Relaxed structures: GeSi2

In GeSi2, every Ge atom was replaced by C or Sn. Each began in the structure of GeSi2, and the atoms and the lattice relaxed within its symmetry.

CSi2 (P-3m1), unstable to distortion according to a learned potential, relaxed in PBEsol (GPAW):
{"group": "P-3m1", "cell": {"a": 3.491, "c": 8.529}, "sites": [["C", "2d", "1/3", "2/3", 0.9743], ["Si", "2c", 0, 0, 0.3642], ["Si", "2d", "1/3", "2/3", 0.7552]]}

SnSi2 (P-3m1), held on the lattice of GeSi2, relaxed in PBEsol (GPAW):
{"group": "P-3m1", "cell": {"a": 3.901, "c": 9.557}, "sites": [["Si", "2c", 0, 0, 0.3817], ["Si", "2d", "1/3", "2/3", 0.671], ["Sn", "2d", "1/3", "2/3", 0.9281]]}
